Ni3PdZn8 (Pm-3m)

Ni3PdZn8 was derived from PdAl2 (Fm-3m) by replacing Al by In, then replacing 75% of the Pd by Ni in an ordered pattern, then replacing In by Zn.

How was it computed?
Structure relaxed by r2SCAN in our DFT code. Relaxed separately: PBEsol (our DFT code) and the machine-learned potential MACE-MPA-0.

Computing times, on virtual CPUs of a shared AMD EPYC server
Method | k-points | One run
r2SCAN (our DFT code) | 6×6×6 | 68 s on 1 CPU
PBEsol (our DFT code) | 6×6×6 | 34 s on 1 CPU
MS-PBEl (VASP) | 6×6×6 | not given
SCAN (VASP) | 6×6×6 | not given
MACE-MPA-0 | n/a | under 1 s on 1 CPU
One run is the wall time to compute the 12-atom cell from scratch, at fixed geometry with those k-points, plus any analysis of its bands, orbitals and charges, which differs between methods.

The properties listed below are for a state with no moment on Ni. The density of states is a broadened average over interpolated bands, and can be 20% or more from the value at the Fermi level itself.

Where are the atoms?
data_Ni3PdZn8
_symmetry_space_group_name_H-M 'Pm-3m'
_symmetry_Int_Tables_number 221
_cell_length_a 5.669
_cell_length_b 5.669
_cell_length_c 5.669
_cell_angle_alpha 90
_cell_angle_beta 90
_cell_angle_gamma 90
loop_
_atom_site_label
_atom_site_fract_x
_atom_site_fract_y
_atom_site_fract_z
Zn1 0.2415 0.2415 0.2415
Ni1 0 0 0.5
Pd1 0.5 0.5 0.5

What does the calculation predict?
Property | r2SCAN | PBEsol | MACE-MPA-0
Formation energy (eV/atom) | −0.030 | −0.011 | −0.054
Volume per atom (Å³) | 15.18 | 15.02 | 16.05
Bulk modulus (GPa) | n/a | 106 | 83
Density of states within 0.4 eV of E_F (states/eV per atom) | 0.38 | 0.39 | n/a
Highest phonon at Γ (cm⁻¹) | 237 | 242 | 212

It has no band gap in r2SCAN, and the states at the Fermi level are mainly Ni d, Zn p and Zn s.

What is known of its stability?
At 0 K, r2SCAN finds no imaginary vibration at the zone centre.